Relaxed structures: MoIr2Al

Films of MoIr2Al with (110) faces were cut to different thicknesses. Each has the bulk's composition, and bare surfaces. The in-plane lattice was held at the bulk's, and all atoms relaxed.

MoIr2Al (P4/mmm), relaxed in r2SCAN:
{"group": "P4/mmm", "cell": {"a": 2.836, "c": 7.005}, "sites": [["Al", "1d", 0.5, 0.5, 0.5], ["Ir", "2g", 0, 0, 0.2682], ["Mo", "1c", 0.5, 0.5, 0]]}

MoIr2Al (P4/mmm), relaxed in PBEsol:
{"group": "P4/mmm", "cell": {"a": 2.823, "c": 7.004}, "sites": [["Al", "1d", 0.5, 0.5, 0.5], ["Ir", "2g", 0, 0, 0.266], ["Mo", "1c", 0.5, 0.5, 0]]}

MoIr2Al (P4/mmm), relaxed in r2SCAN+SOC:
{"group": "P4/mmm", "cell": {"a": 2.835, "c": 7.007}, "sites": [["Al", "1d", 0.5, 0.5, 0.5], ["Ir", "2g", 0, 0, 0.2684], ["Mo", "1c", 0.5, 0.5, 0]]}

The (110) surface of MoIr2Al (P4/mmm), 4.0 Å film, relaxed in r2SCAN:
8
Lattice="7.0052 0 0 0 4.0109 0 0 0 14.9965" pbc="T T F"
Al 3.503 0 6.345
Ir 1.926 2.005 6.578
Ir 5.08 2.005 6.578
Mo 0 0 6.691
Mo 0 2.005 8.305
Ir 1.926 0 8.419
Ir 5.08 0 8.419
Al 3.503 2.005 8.651

The (110) surface of MoIr2Al (P4/mmm), 4.0 Å film, relaxed in PBEsol:
8
Lattice="7.0036 0 0 0 3.993 0 0 0 14.9965" pbc="T T F"
Al 3.502 0 6.332
Ir 1.912 1.996 6.585
Ir 5.092 1.996 6.585
Mo 0 0 6.688
Mo 0 1.996 8.308
Ir 1.912 0 8.412
Ir 5.092 0 8.412
Al 3.502 1.996 8.664

The (110) surface of MoIr2Al (P4/mmm), 6.0 Å film, relaxed in r2SCAN:
12
Lattice="7.0052 0 0 0 4.0109 0 0 0 16.9931" pbc="T T F"
Al 3.503 0 6.231
Ir 1.907 2.005 6.579
Ir 5.098 2.005 6.579
Mo 0 0 6.651
Ir 1.865 0 8.497
Ir 5.141 0 8.497
Mo 0 2.005 8.497
Al 3.503 2.005 8.497
Mo 0 0 10.342
Ir 1.907 2.005 10.414
Ir 5.098 2.005 10.414
Al 3.503 0 10.762

The (110) surface of MoIr2Al (P4/mmm), 6.0 Å film, relaxed in PBEsol:
12
Lattice="7.0036 0 0 0 3.993 0 0 0 16.9931" pbc="T T F"
Al 3.502 0 6.217
Ir 1.896 1.996 6.589
Ir 5.107 1.996 6.589
Mo 0 0 6.653
Ir 1.843 0 8.497
Ir 5.16 0 8.497
Mo 0 1.996 8.497
Al 3.502 1.996 8.497
Mo 0 0 10.34
Ir 1.896 1.996 10.404
Ir 5.107 1.996 10.404
Al 3.502 0 10.776

The (110) surface of MoIr2Al (P4/mmm), 8.0 Å film, relaxed in r2SCAN:
16
Lattice="7.0052 0 0 0 4.0109 0 0 0 18.9896" pbc="T T F"
Al 3.503 0 6.257
Ir 1.899 2.005 6.56
Ir 5.106 2.005 6.56
Mo 0 0 6.706
Mo 0 2.005 8.424
Al 3.503 2.005 8.433
Ir 1.899 0 8.5
Ir 5.106 0 8.5
Ir 1.899 2.005 10.49
Ir 5.106 2.005 10.49
Mo 0 0 10.566
Al 3.503 0 10.556
Mo 0 2.005 12.284
Ir 1.899 0 12.429
Ir 5.106 0 12.429
Al 3.503 2.005 12.733

The (110) surface of MoIr2Al (P4/mmm), 8.0 Å film, relaxed in PBEsol:
16
Lattice="7.0036 0 0 0 3.993 0 0 0 18.9896" pbc="T T F"
Al 3.502 0 6.246
Ir 1.879 1.996 6.576
Ir 5.124 1.996 6.576
Mo 0 0 6.71
Mo 0 1.996 8.447
Al 3.502 1.996 8.434
Ir 1.88 0 8.506
Ir 5.124 0 8.506
Mo 0 0 10.542
Ir 1.88 1.996 10.483
Ir 5.124 1.996 10.483
Al 3.502 0 10.556
Mo 0 1.996 12.279
Ir 1.879 0 12.414
Ir 5.124 0 12.414
Al 3.502 1.996 12.744

The (110) surface of MoIr2Al (P4/mmm), 8.0 Å film, relaxed in r2SCAN+SOC:
16
Lattice="7.0071 0 0 0 4.0097 0 0 0 18.9896" pbc="T T F"
Al 3.504 0 6.255
Ir 1.903 2.005 6.558
Ir 5.104 2.005 6.558
Mo 0 0 6.704
Mo 0 2.005 8.42
Al 3.504 2.005 8.439
Ir 1.899 0 8.497
Ir 5.109 0 8.497
Ir 1.899 2.005 10.493
Ir 5.109 2.005 10.493
Mo 0 0 10.569
Al 3.504 0 10.551
Mo 0 2.005 12.285
Ir 1.903 0 12.432
Ir 5.104 0 12.432
Al 3.504 2.005 12.735
